Relaxed structures: TiNiSi4

Hydrostatic pressure was applied to TiNiSi4. The atoms and the lattice relaxed at each pressure.

TiNiSi4 (F222), at 5 GPa, relaxed in PBEsol (VASP):
{"group": "F222", "cell": {"a": 4.589, "b": 7.78, "c": 8.471}, "sites": [["Ni", "4d", 0.25, 0.25, 0.75], ["Si", "8f", 0, 0.1659, 0], ["Si", "8i", 0.25, 0.0798, 0.25], ["Ti", "4b", 0, 0, 0.5]]}

TiNiSi4 (F222), at 10 GPa, relaxed in PBEsol (VASP):
{"group": "F222", "cell": {"a": 4.539, "b": 7.7, "c": 8.412}, "sites": [["Ni", "4d", 0.25, 0.25, 0.75], ["Si", "8f", 0, 0.1658, 0], ["Si", "8i", 0.25, 0.0802, 0.25], ["Ti", "4b", 0, 0, 0.5]]}

TiNiSi4 (F222), at 20 GPa, relaxed in PBEsol (VASP):
{"group": "F222", "cell": {"a": 4.458, "b": 7.566, "c": 8.306}, "sites": [["Ni", "4d", 0.25, 0.25, 0.75], ["Si", "8f", 0, 0.1657, 0], ["Si", "8i", 0.25, 0.0806, 0.25], ["Ti", "4b", 0, 0, 0.5]]}
